Tetragonal W2Pt4CuNi from first principles

W2Pt4CuNi was derived from WRh2Cu (I4/mmm) by making a 2 + 2 superlattice of Cu and Ni (001) planes, then replacing Rh by Pt.

Method
r2SCAN: meta-GGA DFT (VASP), gave the structure
MACE-MPA-0: machine-learned potential, relaxed for itself
BEEF-vdW: plane-wave DFT (VASP), at the r2SCAN geometry

Computing times, on virtual CPUs of a shared Intel Xeon server
Method | k-points | One run
r2SCAN (VASP) | 9×9×2 | not given
r2SCAN (GPAW) | 9×9×2 | 15 min on 8 CPUs
BEEF-vdW (VASP) | 9×9×2 | not given
MACE-MPA-0 | n/a | under 1 s on 1 CPU
One run is the wall time to compute the 16-atom cell from scratch, at fixed geometry with those k-points, plus any analysis of its bands, orbitals and charges, which differs between methods.

The properties listed below are for a state with no moment on Ni. BEEF-vdW is a GGA with nonlocal correlation for dispersion forces, fitted with surface chemistry in mind. The density of states is a broadened average over interpolated bands, and can be 20% or more from the value at the Fermi level itself.

Properties
Formation energy (eV/atom): r2SCAN gives −0.187, MACE-MPA-0 gives −0.212
Volume per atom (Å³): r2SCAN gives 14.24, MACE-MPA-0 gives 14.49
Bulk modulus (GPa): MACE-MPA-0 gives 288
Density of states within 0.4 eV of E_F (states/eV per atom): r2SCAN gives 0.63, BEEF-vdW gives 0.69

It has no band gap in r2SCAN, and the states at the Fermi level are mainly W d and Pt d.

Stability
At 0 K, MACE-MPA-0 finds no imaginary vibration in a supercell of 64 atoms.

Structure
The crystal is tetragonal (P4/nmm). Its primitive cell in extended XYZ format, in Å:
16
Lattice="0 -3.8288 0 -3.8288 0 0 0 0 -15.5462" pbc="T T T"
Ni -1.914 -1.914 -15.537
Ni 0 0 -11.669
Cu -1.914 -1.914 -7.784
Cu 0 0 -3.875
Pt 0 -1.914 -13.603
Pt 0 -1.914 -5.83
Pt -1.914 0 -1.915
Pt -1.914 0 -9.745
Pt -1.914 0 -13.603
Pt -1.914 0 -5.83
Pt 0 -1.914 -1.915
Pt 0 -1.914 -9.745
W 0 0 -15.534
W 0 0 -7.782
W -1.914 -1.914 -3.877
W -1.914 -1.914 -11.671